Relaxed structures: Nb3S4

In Nb3S4, one Nb atom in 12 was replaced by Li or Al. All runs used one cell of 28 atoms, in which the atoms and the lattice relaxed.

Li substituting for Nb in Nb3S4 (P63/m), 1 in 12, relaxed in r2SCAN:
28
Lattice="0 0 -6.8398 9.6041 -0.0934 0 -4.7214 -8.3427 0" pbc="T T T"
S 1.834 -7.865 -5.985
Nb -0.594 -7.45 -5.985
S -2.811 -5.931 -5.985
Nb 1.956 -5.232 -5.985
Nb -1.171 -4.067 -5.985
S 1.188 -2.879 -5.985
S 4.842 -2.907 -5.985
Nb 5.549 -1.069 -4.412
S 0.027 -5.598 -4.273
S 3.7 -5.526 -4.276
Nb 6.086 -4.366 -4.304
Nb 2.926 -3.163 -4.267
S 7.749 -2.511 -4.295
S 3.189 -0.539 -4.285
S 1.613 -7.96 -2.565
Li -0.865 -7.339 -2.565
S -2.885 -5.864 -2.565
Nb 1.956 -5.266 -2.565
Nb -1.201 -4.046 -2.565
S 1.17 -2.922 -2.565
S 4.874 -2.835 -2.565
S 0.027 -5.598 -0.857
S 3.7 -5.526 -0.854
Nb 2.926 -3.163 -0.863
Nb 6.086 -4.366 -0.826
S 7.749 -2.511 -0.835
S 3.189 -0.539 -0.845
Nb 5.549 -1.069 -0.718

Li substituting for Nb in Nb3S4 (P63/m), 1 in 12, relaxed in PBEsol:
28
Lattice="0 0 -6.7134 9.5244 -0.0985 0 -4.677 -8.2557 0" pbc="T T T"
S 1.82 -7.787 -5.874
Nb -0.596 -7.33 -5.874
S -2.772 -5.878 -5.874
Nb 1.919 -5.21 -5.874
Nb -1.127 -4.036 -5.874
S 1.165 -2.866 -5.874
S 4.795 -2.868 -5.874
Nb 5.506 -1.078 -4.304
S 0.025 -5.557 -4.179
S 3.687 -5.462 -4.201
Nb 6.015 -4.317 -4.229
Nb 2.93 -3.1 -4.19
S 7.678 -2.483 -4.212
S 3.143 -0.544 -4.207
S 1.613 -7.842 -2.518
Li -0.839 -7.279 -2.518
S -2.845 -5.819 -2.518
Nb 1.929 -5.232 -2.518
Nb -1.16 -4.017 -2.518
S 1.151 -2.901 -2.518
S 4.84 -2.812 -2.518
S 0.025 -5.557 -0.856
S 3.687 -5.462 -0.834
Nb 6.015 -4.317 -0.806
Nb 2.93 -3.1 -0.845
S 7.678 -2.483 -0.823
S 3.143 -0.544 -0.828
Nb 5.506 -1.078 -0.731

Li substituting for Nb in Nb3S4 (P63/m), 1 in 12, relaxed in r2SCAN+rVV10:
28
Lattice="0 0 -6.8255 9.5549 -0.0892 0 -4.7004 -8.2948 0" pbc="T T T"
S 1.834 -7.822 -5.972
Nb -0.597 -7.399 -5.972
S -2.805 -5.911 -5.972
Nb 1.943 -5.203 -5.972
Nb -1.163 -4.044 -5.972
S 4.815 -2.887 -5.972
S 1.175 -2.848 -5.972
Nb 5.52 -1.062 -4.395
S 0.024 -5.567 -4.26
S 3.685 -5.505 -4.268
Nb 6.049 -4.341 -4.294
Nb 2.912 -3.139 -4.258
S 7.715 -2.481 -4.285
S 3.157 -0.527 -4.272
S 1.618 -7.907 -2.56
Li -0.858 -7.294 -2.56
S -2.876 -5.848 -2.56
Nb 1.944 -5.237 -2.56
Nb -1.195 -4.024 -2.56
S 1.157 -2.89 -2.56
S 4.847 -2.817 -2.56
S 0.024 -5.567 -0.859
S 3.685 -5.505 -0.851
Nb 2.912 -3.139 -0.862
Nb 6.049 -4.341 -0.825
S 7.715 -2.481 -0.834
S 3.157 -0.527 -0.847
Nb 5.52 -1.062 -0.724

Li substituting for Nb in Nb3S4 (P63/m), 1 in 12, relaxed in HSE06:
28
Lattice="0 0 -6.7873 9.5338 -0.0873 0 -4.6918 -8.3083 0" pbc="T T T"
S 1.815 -7.823 -5.939
Nb -0.597 -7.426 -5.939
S -2.789 -5.908 -5.939
Nb 1.934 -5.201 -5.939
Nb -1.168 -4.047 -5.939
S 1.176 -2.863 -5.939
S 4.806 -2.897 -5.939
Nb 5.503 -1.055 -4.383
Nb 6.04 -4.345 -4.266
S 7.687 -2.487 -4.263
S 0.021 -5.57 -4.24
S 3.673 -5.499 -4.245
Nb 2.906 -3.155 -4.234
S 3.16 -0.539 -4.249
S 1.6 -7.916 -2.545
Li -0.84 -7.313 -2.545
S -2.858 -5.85 -2.545
Nb 1.94 -5.238 -2.545
Nb -1.204 -4.027 -2.545
S 1.156 -2.91 -2.545
S 4.837 -2.819 -2.545
S 0.021 -5.57 -0.851
Nb 2.906 -3.155 -0.856
S 3.673 -5.499 -0.846
Nb 6.04 -4.345 -0.825
S 7.687 -2.487 -0.828
S 3.16 -0.539 -0.841
Nb 5.503 -1.055 -0.708

Al substituting for Nb in Nb3S4 (P63/m), 1 in 12, relaxed in r2SCAN:
28
Lattice="0 0 -6.8231 9.6426 -0.0685 0 -4.7619 -8.347 0" pbc="T T T"
S 1.864 -7.854 -5.97
Nb -0.559 -7.373 -5.97
S -2.813 -5.959 -5.97
Nb 1.984 -5.236 -5.97
Nb -1.197 -4.064 -5.97
S 1.187 -2.888 -5.97
S 4.811 -2.922 -5.97
Nb 5.578 -1.086 -4.504
S 3.734 -5.522 -4.259
Nb 6.147 -4.374 -4.294
S 7.755 -2.468 -4.284
S 3.181 -0.454 -4.253
S 0.02 -5.585 -4.239
Nb 2.909 -3.178 -4.218
S 1.391 -7.899 -2.559
Al -0.907 -7.363 -2.559
S -2.845 -5.952 -2.559
Nb 1.978 -5.224 -2.559
Nb -1.241 -4.028 -2.559
S 1.131 -2.893 -2.559
S 4.899 -2.827 -2.559
S 0.02 -5.585 -0.878
S 3.734 -5.522 -0.858
Nb 2.909 -3.178 -0.9
S 3.181 -0.454 -0.864
Nb 6.147 -4.374 -0.823
S 7.755 -2.468 -0.833
Nb 5.578 -1.086 -0.614

Al substituting for Nb in Nb3S4 (P63/m), 1 in 12, relaxed in PBEsol:
28
Lattice="0 0 -6.7503 9.4959 -0.0773 0 -4.681 -8.2416 0" pbc="T T T"
S 1.856 -7.768 -5.907
Nb -0.556 -7.257 -5.907
S -2.772 -5.883 -5.907
Nb 1.916 -5.207 -5.907
Nb -1.131 -4.024 -5.907
S 1.17 -2.855 -5.907
S 4.75 -2.893 -5.907
Nb 5.497 -1.093 -4.428
S 0.022 -5.526 -4.183
S 3.676 -5.454 -4.22
Nb 6.02 -4.317 -4.242
Nb 2.903 -3.101 -4.188
S 7.649 -2.45 -4.24
S 3.102 -0.472 -4.222
S 1.423 -7.788 -2.531
Al -0.886 -7.295 -2.531
S -2.82 -5.871 -2.531
Nb 1.935 -5.179 -2.531
Nb -1.179 -3.989 -2.531
S 1.129 -2.853 -2.531
S 4.836 -2.778 -2.531
S 0.022 -5.526 -0.879
Nb 2.903 -3.101 -0.874
S 3.676 -5.454 -0.843
Nb 6.02 -4.317 -0.821
S 7.649 -2.45 -0.823
S 3.102 -0.472 -0.84
Nb 5.497 -1.093 -0.635

Al substituting for Nb in Nb3S4 (P63/m), 1 in 12, relaxed in r2SCAN+rVV10:
28
Lattice="0 0 -6.8058 9.597 -0.0727 0 -4.7354 -8.3003 0" pbc="T T T"
S 1.871 -7.812 -5.955
Nb -0.556 -7.33 -5.955
S -2.806 -5.938 -5.955
Nb 1.974 -5.211 -5.955
Nb -1.185 -4.043 -5.955
S 1.177 -2.859 -5.955
S 4.789 -2.911 -5.955
Nb 5.554 -1.083 -4.487
Nb 6.116 -4.353 -4.283
S 7.729 -2.448 -4.273
S 0.021 -5.556 -4.226
S 3.724 -5.507 -4.249
Nb 2.901 -3.157 -4.209
S 3.153 -0.457 -4.243
S 1.403 -7.854 -2.552
Al -0.9 -7.324 -2.552
S -2.843 -5.932 -2.552
Nb 1.97 -5.2 -2.552
Nb -1.23 -4.008 -2.552
S 1.124 -2.865 -2.552
S 4.879 -2.812 -2.552
S 0.021 -5.556 -0.878
S 3.724 -5.507 -0.856
Nb 2.901 -3.157 -0.895
S 3.153 -0.457 -0.861
Nb 6.116 -4.353 -0.821
S 7.729 -2.448 -0.831
Nb 5.554 -1.083 -0.617

Al substituting for Nb in Nb3S4 (P63/m), 1 in 12, relaxed in HSE06:
28
Lattice="0 0 -6.7604 9.6115 -0.0587 0 -4.7548 -8.3129 0" pbc="T T T"
S 1.837 -7.811 -5.915
Nb -0.57 -7.343 -5.915
S -2.8 -5.936 -5.915
Nb 1.987 -5.2 -5.915
Nb -1.207 -4.045 -5.915
S 1.17 -2.878 -5.915
S 4.788 -2.902 -5.915
Nb 5.552 -1.074 -4.462
Nb 6.132 -4.343 -4.261
S 0.017 -5.556 -4.202
S 3.729 -5.489 -4.221
Nb 2.889 -3.17 -4.178
S 7.721 -2.443 -4.246
S 3.168 -0.459 -4.22
S 1.383 -7.858 -2.535
Al -0.903 -7.323 -2.535
S -2.834 -5.924 -2.535
Nb 1.975 -5.197 -2.535
Nb -1.247 -4.01 -2.535
S 1.115 -2.891 -2.535
S 4.881 -2.814 -2.535
S 0.017 -5.556 -0.868
Nb 2.889 -3.17 -0.892
S 3.168 -0.459 -0.85
S 3.729 -5.489 -0.849
Nb 6.132 -4.343 -0.81
S 7.721 -2.443 -0.825
Nb 5.552 -1.074 -0.608
